Relaxed structures: C26H16O2

Hydrostatic pressure was applied to C26H16O2. The atoms and the lattice relaxed at each pressure.

C26H16O2 (P21/c), relaxed in HSE06+D3 (VASP):
{"group": "P2_1/c", "cell": {"a": 17.716, "b": 7.525, "c": 6.61, "beta": 99.13}, "sites": [["C", "4e", 0.0746, 0.0049, 0.262], ["C", "4e", 0.0832, 0.0877, 0.452], ["C", "4e", 0.1366, 0.5806, 0.6999], ["C", "4e", 0.1524, 0.0814, 0.5823], ["C", "4e", 0.2063, 0.5861, 0.8288], ["C", "4e", 0.2148, 0.5071, 0.0226], ["C", "4e", 0.287, 0.5141, 0.1605], ["C", "4e", 0.359, 0.0406, 0.9555], ["C", "4e", 0.3592, 0.5639, 0.1378], ["C", "4e", 0.3828, 0.0972, 0.1558], ["C", "4e", 0.4073, 0.5258, 0.3275], ["C", "4e", 0.4599, 0.0911, 0.2265], ["C", "4e", 0.4873, 0.5311, 0.3981], ["H", "4e", 0.0196, 0.0077, 0.1635], ["H", "4e", 0.0354, 0.157, 0.4997], ["H", "4e", 0.1308, 0.6436, 0.5508], ["H", "4e", 0.1586, 0.1454, 0.7306], ["H", "4e", 0.2541, 0.6541, 0.7795], ["H", "4e", 0.3422, 0.1449, 0.2491], ["H", "4e", 0.3761, 0.6169, 0.0003], ["H", "4e", 0.4812, 0.1357, 0.3808], ["O", "4e", 0.286, 0.0476, 0.8554]]}

C26H16O2 (P21/c), relaxed in r2SCAN+D4 (our DFT code):
{"group": "P2_1/c", "cell": {"a": 17.654, "b": 7.406, "c": 6.576, "beta": 98.58}, "sites": [["C", "4e", 0.0747, 0.0048, 0.2635], ["C", "4e", 0.0831, 0.0896, 0.4543], ["C", "4e", 0.1371, 0.5821, 0.7], ["C", "4e", 0.1524, 0.0842, 0.584], ["C", "4e", 0.207, 0.5869, 0.8284], ["C", "4e", 0.2152, 0.5058, 0.023], ["C", "4e", 0.2872, 0.5127, 0.16], ["C", "4e", 0.3587, 0.0418, 0.9562], ["C", "4e", 0.36, 0.5637, 0.1367], ["C", "4e", 0.3818, 0.0989, 0.157], ["C", "4e", 0.4075, 0.5256, 0.3267], ["C", "4e", 0.4592, 0.0924, 0.2282], ["C", "4e", 0.4875, 0.5314, 0.3973], ["H", "4e", 0.0197, 0.0071, 0.1655], ["H", "4e", 0.035, 0.1596, 0.5028], ["H", "4e", 0.1316, 0.6469, 0.5508], ["H", "4e", 0.1585, 0.1501, 0.7323], ["H", "4e", 0.2551, 0.6558, 0.7786], ["H", "4e", 0.3408, 0.1474, 0.251], ["H", "4e", 0.3772, 0.617, 0.9982], ["H", "4e", 0.4802, 0.1374, 0.3831], ["O", "4e", 0.2856, 0.0499, 0.8564]]}

C26H16O2 (P21/c), at 0.5 GPa, relaxed in HSE06+D3 (VASP):
{"group": "P2_1/c", "cell": {"a": 17.553, "b": 7.329, "c": 6.553, "beta": 99.13}, "sites": [["C", "4e", 0.0709, 0.0069, 0.2574], ["C", "4e", 0.08, 0.0913, 0.4494], ["C", "4e", 0.1332, 0.5795, 0.6925], ["C", "4e", 0.15, 0.084, 0.5797], ["C", "4e", 0.2038, 0.5854, 0.8213], ["C", "4e", 0.2126, 0.5063, 0.0177], ["C", "4e", 0.2854, 0.5149, 0.1567], ["C", "4e", 0.3577, 0.0389, 0.9552], ["C", "4e", 0.3584, 0.5658, 0.1341], ["C", "4e", 0.3815, 0.0959, 0.1575], ["C", "4e", 0.4066, 0.5275, 0.3259], ["C", "4e", 0.4593, 0.0908, 0.2291], ["C", "4e", 0.4873, 0.5315, 0.3971], ["H", "4e", 0.015, 0.0094, 0.1598], ["H", "4e", 0.0319, 0.1618, 0.4985], ["H", "4e", 0.1273, 0.643, 0.5415], ["H", "4e", 0.1566, 0.1485, 0.7299], ["H", "4e", 0.252, 0.6539, 0.77], ["H", "4e", 0.3403, 0.1435, 0.2518], ["H", "4e", 0.3756, 0.6193, 0.9954], ["H", "4e", 0.4805, 0.1358, 0.385], ["O", "4e", 0.2842, 0.0467, 0.8538]]}

C26H16O2 (P21/c), at 0.5 GPa, relaxed in rVV10 (our DFT code):
{"group": "P2_1/c", "cell": {"a": 17.589, "b": 7.182, "c": 6.511, "beta": 98.39}, "sites": [["C", "4e", 0.071, 0.0091, 0.2554], ["C", "4e", 0.0791, 0.0924, 0.4517], ["C", "4e", 0.1343, 0.577, 0.6876], ["C", "4e", 0.1487, 0.0838, 0.5839], ["C", "4e", 0.2047, 0.5838, 0.8179], ["C", "4e", 0.2125, 0.506, 0.0188], ["C", "4e", 0.2847, 0.5156, 0.158], ["C", "4e", 0.3572, 0.0385, 0.9604], ["C", "4e", 0.3583, 0.568, 0.1342], ["C", "4e", 0.3808, 0.0964, 0.1643], ["C", "4e", 0.4063, 0.5293, 0.3266], ["C", "4e", 0.4591, 0.0915, 0.2345], ["C", "4e", 0.4872, 0.5324, 0.3957], ["H", "4e", 0.0155, 0.0135, 0.1561], ["H", "4e", 0.0304, 0.1631, 0.5028], ["H", "4e", 0.1293, 0.6387, 0.5331], ["H", "4e", 0.1544, 0.1472, 0.7372], ["H", "4e", 0.2537, 0.6514, 0.7645], ["H", "4e", 0.3395, 0.1445, 0.2614], ["H", "4e", 0.3759, 0.6225, 0.9932], ["H", "4e", 0.4805, 0.1368, 0.3921], ["O", "4e", 0.2829, 0.0473, 0.8598]]}

C26H16O2 (P21/c), at 0.5 GPa, relaxed in r2SCAN+D3(BJ) (our DFT code):
{"group": "P2_1/c", "cell": {"a": 17.484, "b": 7.188, "c": 6.515, "beta": 98.5}, "sites": [["C", "4e", 0.071, 0.0078, 0.2584], ["C", "4e", 0.0795, 0.0926, 0.4522], ["C", "4e", 0.134, 0.5789, 0.6914], ["C", "4e", 0.1495, 0.0854, 0.5826], ["C", "4e", 0.2047, 0.5846, 0.8199], ["C", "4e", 0.2129, 0.5053, 0.0184], ["C", "4e", 0.2854, 0.5141, 0.1565], ["C", "4e", 0.3572, 0.0396, 0.9568], ["C", "4e", 0.359, 0.5662, 0.1331], ["C", "4e", 0.3803, 0.0969, 0.1599], ["C", "4e", 0.4067, 0.5278, 0.3253], ["C", "4e", 0.4584, 0.0914, 0.2316], ["C", "4e", 0.4875, 0.5321, 0.3962], ["H", "4e", 0.0152, 0.0108, 0.1608], ["H", "4e", 0.031, 0.1634, 0.5028], ["H", "4e", 0.1285, 0.6424, 0.5391], ["H", "4e", 0.1557, 0.1503, 0.7338], ["H", "4e", 0.2535, 0.6528, 0.7673], ["H", "4e", 0.3387, 0.145, 0.2551], ["H", "4e", 0.3766, 0.6202, 0.9933], ["H", "4e", 0.4794, 0.1366, 0.3883], ["O", "4e", 0.2835, 0.0481, 0.8557]]}

C26H16O2 (P21/c), at 1 GPa, relaxed in HSE06+D3 (VASP):
{"group": "P2_1/c", "cell": {"a": 17.338, "b": 7.198, "c": 6.536, "beta": 99.09}, "sites": [["C", "4e", 0.0665, 0.0079, 0.2537], ["C", "4e", 0.0765, 0.0969, 0.4442], ["C", "4e", 0.1292, 0.5818, 0.6883], ["C", "4e", 0.1475, 0.0894, 0.574], ["C", "4e", 0.201, 0.5869, 0.816], ["C", "4e", 0.2104, 0.5048, 0.0121], ["C", "4e", 0.2837, 0.5143, 0.1521], ["C", "4e", 0.3559, 0.0383, 0.9531], ["C", "4e", 0.3577, 0.5654, 0.1304], ["C", "4e", 0.3793, 0.0947, 0.1566], ["C", "4e", 0.406, 0.5278, 0.3237], ["C", "4e", 0.4579, 0.0897, 0.2296], ["C", "4e", 0.4874, 0.5314, 0.3964], ["H", "4e", 0.0096, 0.0095, 0.1578], ["H", "4e", 0.0283, 0.1706, 0.4932], ["H", "4e", 0.1226, 0.6483, 0.5378], ["H", "4e", 0.1547, 0.1565, 0.7238], ["H", "4e", 0.2494, 0.658, 0.7645], ["H", "4e", 0.3371, 0.1417, 0.2505], ["H", "4e", 0.3756, 0.6186, 0.9913], ["H", "4e", 0.4789, 0.1343, 0.3866], ["O", "4e", 0.2817, 0.0467, 0.8502]]}

C26H16O2 (P21/c), at 1 GPa, relaxed in rVV10 (our DFT code):
{"group": "P2_1/c", "cell": {"a": 17.373, "b": 7.07, "c": 6.507, "beta": 98.51}, "sites": [["C", "4e", 0.066, 0.007, 0.2513], ["C", "4e", 0.0756, 0.0983, 0.4441], ["C", "4e", 0.1294, 0.5828, 0.6833], ["C", "4e", 0.1468, 0.0919, 0.5739], ["C", "4e", 0.2015, 0.5867, 0.811], ["C", "4e", 0.2104, 0.5035, 0.0099], ["C", "4e", 0.2834, 0.5142, 0.1501], ["C", "4e", 0.3554, 0.0378, 0.9554], ["C", "4e", 0.3581, 0.5676, 0.1288], ["C", "4e", 0.3783, 0.0947, 0.1606], ["C", "4e", 0.4058, 0.5297, 0.3232], ["C", "4e", 0.4573, 0.09, 0.2337], ["C", "4e", 0.4875, 0.5322, 0.3951], ["H", "4e", 0.0089, 0.007, 0.1559], ["H", "4e", 0.0269, 0.1724, 0.4948], ["H", "4e", 0.1232, 0.6504, 0.5311], ["H", "4e", 0.1536, 0.1603, 0.7251], ["H", "4e", 0.2506, 0.6576, 0.7578], ["H", "4e", 0.3358, 0.142, 0.2562], ["H", "4e", 0.3765, 0.622, 0.9883], ["H", "4e", 0.4782, 0.1347, 0.3923], ["O", "4e", 0.2806, 0.048, 0.8522]]}

C26H16O2 (P21/c), at 1 GPa, relaxed in r2SCAN+D3(BJ) (our DFT code):
{"group": "P2_1/c", "cell": {"a": 17.246, "b": 7.06, "c": 6.511, "beta": 98.69}, "sites": [["C", "4e", 0.0652, 0.0078, 0.2537], ["C", "4e", 0.0753, 0.0997, 0.4446], ["C", "4e", 0.1285, 0.5835, 0.6871], ["C", "4e", 0.1466, 0.0932, 0.5738], ["C", "4e", 0.2007, 0.5877, 0.8142], ["C", "4e", 0.21, 0.5031, 0.0108], ["C", "4e", 0.2833, 0.5131, 0.1501], ["C", "4e", 0.3552, 0.0389, 0.953], ["C", "4e", 0.3581, 0.5661, 0.1286], ["C", "4e", 0.3779, 0.095, 0.1574], ["C", "4e", 0.4059, 0.5282, 0.3225], ["C", "4e", 0.457, 0.0896, 0.2313], ["C", "4e", 0.4877, 0.5317, 0.3955], ["H", "4e", 0.008, 0.0083, 0.1588], ["H", "4e", 0.0267, 0.1746, 0.4941], ["H", "4e", 0.1219, 0.6523, 0.5367], ["H", "4e", 0.1537, 0.1624, 0.7234], ["H", "4e", 0.2496, 0.6597, 0.7624], ["H", "4e", 0.3353, 0.1419, 0.2518], ["H", "4e", 0.3764, 0.6201, 0.9891], ["H", "4e", 0.4777, 0.1338, 0.3891], ["O", "4e", 0.2807, 0.0485, 0.8497]]}

C26H16O2 (P21/c), at 1 GPa, relaxed in r2SCAN+D4 (our DFT code):
{"group": "P2_1/c", "cell": {"a": 17.268, "b": 7.103, "c": 6.5, "beta": 98.59}, "sites": [["C", "4e", 0.0661, 0.0077, 0.2544], ["C", "4e", 0.0761, 0.0989, 0.4457], ["C", "4e", 0.1293, 0.5833, 0.6878], ["C", "4e", 0.1472, 0.0922, 0.5751], ["C", "4e", 0.2013, 0.5878, 0.8151], ["C", "4e", 0.2105, 0.5037, 0.012], ["C", "4e", 0.2838, 0.5135, 0.1513], ["C", "4e", 0.3555, 0.039, 0.9535], ["C", "4e", 0.3583, 0.5665, 0.1294], ["C", "4e", 0.3782, 0.0957, 0.1578], ["C", "4e", 0.406, 0.5285, 0.323], ["C", "4e", 0.4571, 0.0904, 0.2314], ["C", "4e", 0.4877, 0.5319, 0.3957], ["H", "4e", 0.0091, 0.0086, 0.1591], ["H", "4e", 0.0276, 0.1735, 0.4954], ["H", "4e", 0.1228, 0.6516, 0.5372], ["H", "4e", 0.1543, 0.1611, 0.7249], ["H", "4e", 0.2502, 0.6596, 0.7633], ["H", "4e", 0.3356, 0.1431, 0.2522], ["H", "4e", 0.3765, 0.6204, 0.9895], ["H", "4e", 0.4779, 0.1352, 0.3891], ["O", "4e", 0.2811, 0.0483, 0.8508]]}

C26H16O2 (P21/c), at 1.5 GPa, relaxed in HSE06+D3 (VASP):
{"group": "P2_1/c", "cell": {"a": 17.205, "b": 7.091, "c": 6.502, "beta": 98.88}, "sites": [["C", "4e", 0.0643, 0.0086, 0.252], ["C", "4e", 0.0747, 0.1, 0.4428], ["C", "4e", 0.1272, 0.5825, 0.6852], ["C", "4e", 0.1462, 0.0923, 0.572], ["C", "4e", 0.1997, 0.5874, 0.8122], ["C", "4e", 0.2093, 0.5039, 0.0089], ["C", "4e", 0.2829, 0.5144, 0.1493], ["C", "4e", 0.3549, 0.0377, 0.9523], ["C", "4e", 0.3575, 0.5666, 0.128], ["C", "4e", 0.378, 0.0941, 0.1569], ["C", "4e", 0.4057, 0.5288, 0.3224], ["C", "4e", 0.457, 0.0893, 0.2307], ["C", "4e", 0.4876, 0.5317, 0.3959], ["H", "4e", 0.0068, 0.0095, 0.1571], ["H", "4e", 0.0263, 0.1751, 0.4924], ["H", "4e", 0.1205, 0.6504, 0.5342], ["H", "4e", 0.1536, 0.1607, 0.7223], ["H", "4e", 0.2484, 0.6595, 0.7597], ["H", "4e", 0.3352, 0.1409, 0.2511], ["H", "4e", 0.3759, 0.6203, 0.9884], ["H", "4e", 0.4778, 0.1338, 0.3887], ["O", "4e", 0.2804, 0.0467, 0.8485]]}

C26H16O2 (P21/c), at 1.5 GPa, relaxed in rVV10 (our DFT code):
{"group": "P2_1/c", "cell": {"a": 17.249, "b": 6.979, "c": 6.485, "beta": 98.45}, "sites": [["C", "4e", 0.0635, 0.0079, 0.2493], ["C", "4e", 0.0736, 0.1012, 0.4421], ["C", "4e", 0.1272, 0.5833, 0.6803], ["C", "4e", 0.1453, 0.0943, 0.5716], ["C", "4e", 0.1999, 0.587, 0.8074], ["C", "4e", 0.2091, 0.5029, 0.0069], ["C", "4e", 0.2825, 0.5144, 0.1477], ["C", "4e", 0.3544, 0.0371, 0.9546], ["C", "4e", 0.3577, 0.5683, 0.1267], ["C", "4e", 0.3771, 0.0937, 0.1608], ["C", "4e", 0.4054, 0.5305, 0.3222], ["C", "4e", 0.4566, 0.0892, 0.2346], ["C", "4e", 0.4876, 0.5324, 0.3946], ["H", "4e", 0.0059, 0.0075, 0.155], ["H", "4e", 0.0248, 0.1769, 0.4931], ["H", "4e", 0.1207, 0.652, 0.5277], ["H", "4e", 0.1524, 0.1634, 0.7235], ["H", "4e", 0.2493, 0.6587, 0.7534], ["H", "4e", 0.334, 0.1405, 0.2566], ["H", "4e", 0.3765, 0.6232, 0.986], ["H", "4e", 0.4774, 0.1335, 0.3942], ["O", "4e", 0.2792, 0.0477, 0.8507]]}

C26H16O2 (P21/c), at 1.5 GPa, relaxed in r2SCAN+D3(BJ) (our DFT code):
{"group": "P2_1/c", "cell": {"a": 17.127, "b": 6.966, "c": 6.477, "beta": 98.55}, "sites": [["C", "4e", 0.063, 0.0084, 0.2514], ["C", "4e", 0.0734, 0.1021, 0.4428], ["C", "4e", 0.1265, 0.5841, 0.6834], ["C", "4e", 0.1452, 0.0951, 0.5719], ["C", "4e", 0.1993, 0.588, 0.8099], ["C", "4e", 0.2088, 0.5027, 0.0077], ["C", "4e", 0.2825, 0.5135, 0.1476], ["C", "4e", 0.3542, 0.0381, 0.9525], ["C", "4e", 0.3578, 0.5672, 0.1264], ["C", "4e", 0.3767, 0.0941, 0.1581], ["C", "4e", 0.4056, 0.5293, 0.3215], ["C", "4e", 0.4562, 0.0891, 0.2326], ["C", "4e", 0.4878, 0.5318, 0.3949], ["H", "4e", 0.0052, 0.0085, 0.1574], ["H", "4e", 0.0247, 0.1783, 0.493], ["H", "4e", 0.1197, 0.6538, 0.5323], ["H", "4e", 0.1526, 0.1651, 0.7223], ["H", "4e", 0.2486, 0.6607, 0.7572], ["H", "4e", 0.3335, 0.1407, 0.253], ["H", "4e", 0.3765, 0.6216, 0.9863], ["H", "4e", 0.4768, 0.1332, 0.3915], ["O", "4e", 0.2794, 0.048, 0.8485]]}

C26H16O2 (P21/c), at 1.5 GPa, relaxed in r2SCAN+D4 (our DFT code):
{"group": "P2_1/c", "cell": {"a": 17.145, "b": 7.005, "c": 6.47, "beta": 98.49}, "sites": [["C", "4e", 0.0638, 0.0085, 0.2518], ["C", "4e", 0.0741, 0.1017, 0.4434], ["C", "4e", 0.1272, 0.5837, 0.684], ["C", "4e", 0.1457, 0.0946, 0.5726], ["C", "4e", 0.1999, 0.5879, 0.8108], ["C", "4e", 0.2093, 0.5029, 0.0086], ["C", "4e", 0.2828, 0.5136, 0.1487], ["C", "4e", 0.3545, 0.0383, 0.9528], ["C", "4e", 0.3579, 0.5673, 0.1271], ["C", "4e", 0.377, 0.0949, 0.1582], ["C", "4e", 0.4057, 0.5292, 0.3219], ["C", "4e", 0.4564, 0.0899, 0.2326], ["C", "4e", 0.4878, 0.5321, 0.395], ["H", "4e", 0.0061, 0.0089, 0.1576], ["H", "4e", 0.0254, 0.1776, 0.4938], ["H", "4e", 0.1205, 0.6531, 0.5327], ["H", "4e", 0.1531, 0.1643, 0.7232], ["H", "4e", 0.249, 0.6605, 0.7581], ["H", "4e", 0.3339, 0.142, 0.253], ["H", "4e", 0.3765, 0.6217, 0.9868], ["H", "4e", 0.477, 0.1346, 0.3913], ["O", "4e", 0.2798, 0.0481, 0.8493]]}
